Relaxed structures: NbAu2

In NbAu2, every Nb atom was replaced by Ba or Ta. Each began in the structure of NbAu2, and the atoms and the lattice relaxed within its symmetry.

NbAu2 (P6/mmm), relaxed in PBEsol+SOC (our DFT code):
{"group": "P6/mmm", "cell": {"a": 4.607, "c": 2.732}, "sites": [["Au", "2d", "1/3", "2/3", 0.5], ["Nb", "1a", 0, 0, 0]]}

NbAu2 (P6/mmm), relaxed in SCAN (GPAW):
{"group": "P6/mmm", "cell": {"a": 4.637, "c": 2.738}, "sites": [["Au", "2d", "1/3", "2/3", 0.5], ["Nb", "1a", 0, 0, 0]]}

NbAu2 (P6/mmm), relaxed in sX-LDA (VASP):
{"group": "P6/mmm", "cell": {"a": 4.645, "c": 2.704}, "sites": [["Au", "2d", "1/3", "2/3", 0.5], ["Nb", "1a", 0, 0, 0]]}

BaAu2 (P6/mmm), relaxed in PBEsol (VASP):
{"group": "P6/mmm", "cell": {"a": 4.785, "c": 4.091}, "sites": [["Au", "2d", "1/3", "2/3", 0.5], ["Ba", "1a", 0, 0, 0]]}

BaAu2 (P6/mmm), relaxed in PBEsol+SOC (our DFT code):
{"group": "P6/mmm", "cell": {"a": 4.756, "c": 4.127}, "sites": [["Au", "2d", "1/3", "2/3", 0.5], ["Ba", "1a", 0, 0, 0]]}

BaAu2 (P6/mmm), relaxed in rMS-RPBEl (VASP):
{"group": "P6/mmm", "cell": {"a": 4.826, "c": 4.274}, "sites": [["Au", "2d", "1/3", "2/3", 0.5], ["Ba", "1a", 0, 0, 0]]}

BaAu2 (P6/mmm), relaxed in SCAN (GPAW):
{"group": "P6/mmm", "cell": {"a": 4.83, "c": 4.198}, "sites": [["Au", "2d", "1/3", "2/3", 0.5], ["Ba", "1a", 0, 0, 0]]}

BaAu2 (P6/mmm), relaxed in HSE06 (our DFT code):
{"group": "P6/mmm", "cell": {"a": 4.864, "c": 4.234}, "sites": [["Au", "2d", "1/3", "2/3", 0.5], ["Ba", "1a", 0, 0, 0]]}

TaAu2 (P6/mmm), relaxed in PBEsol (VASP):
{"group": "P6/mmm", "cell": {"a": 4.606, "c": 2.741}, "sites": [["Au", "2d", "1/3", "2/3", 0.5], ["Ta", "1a", 0, 0, 0]]}

TaAu2 (P6/mmm), relaxed in PBEsol+SOC (our DFT code):
{"group": "P6/mmm", "cell": {"a": 4.596, "c": 2.74}, "sites": [["Au", "2d", "1/3", "2/3", 0.5], ["Ta", "1a", 0, 0, 0]]}

TaAu2 (P6/mmm), relaxed in rMS-RPBEl (VASP):
{"group": "P6/mmm", "cell": {"a": 4.614, "c": 2.745}, "sites": [["Au", "2d", "1/3", "2/3", 0.5], ["Ta", "1a", 0, 0, 0]]}

TaAu2 (P6/mmm), relaxed in SCAN (GPAW):
{"group": "P6/mmm", "cell": {"a": 4.623, "c": 2.733}, "sites": [["Au", "2d", "1/3", "2/3", 0.5], ["Ta", "1a", 0, 0, 0]]}

TaAu2 (P6/mmm), relaxed in sX-LDA (VASP):
{"group": "P6/mmm", "cell": {"a": 4.631, "c": 2.695}, "sites": [["Au", "2d", "1/3", "2/3", 0.5], ["Ta", "1a", 0, 0, 0]]}
